Trigonal Zr2NSe from first principles

Zr2NSe was modelled from Zr2NO (R-3m; itself made from TiN by substitution) by replacing O by Se.

The geometry is from PBEsol (Quantum ESPRESSO, 40 Ry cutoff) under symmetry constraints. Single-point runs followed with r2SCAN (VASP). Values from the machine-learned potential SevenNet-0 follow a separate relaxation.

Computing times, on virtual CPUs of a shared server
Method | k-points | One run
PBEsol (Quantum ESPRESSO) | 13×13×13 | 1.8 min on 2 CPUs
r2SCAN (VASP) | 13×13×13 | not given
SevenNet-0 | n/a | under 1 s on 1 CPU
One run is the wall time to compute the 4-atom cell from scratch, at fixed geometry with those k-points, plus any analysis of its bands, orbitals and charges, which differs between methods.

The density of states is a broadened average over interpolated bands, and can be 20% or more from the value at the Fermi level itself. The Fermi velocity is from interpolated bands, which at times puts it 10 to 20% too low.

The crystal is trigonal (R-3m). Its primitive cell in extended XYZ format, in Å:
4
Lattice="-3.4357 0 0 1.7179 -2.9754 0 1.7179 0.9918 6.135" pbc="T T T"
N 0 0 0
Se 1.718 -0.992 3.067
Zr 0 0 5.023
Zr 0 -1.984 1.112

Property | PBEsol | SevenNet-0 | r2SCAN
Formation energy (eV/atom) | −1.591 | −1.462 | n/a
Volume per atom (Å³) | 15.68 | 16.29 | n/a
Bulk modulus (GPa) | n/a | 155 | n/a
Density of states at E_F (states/eV per atom) | 0.43 | n/a | 0.40
Mean Fermi velocity (10⁵ m/s) | 4.8 | n/a | 5.2

It has no band gap in PBEsol, and the states at the Fermi level are mainly Zr d.

At 0 K, SevenNet-0 finds no imaginary vibration in a supercell of 16 atoms.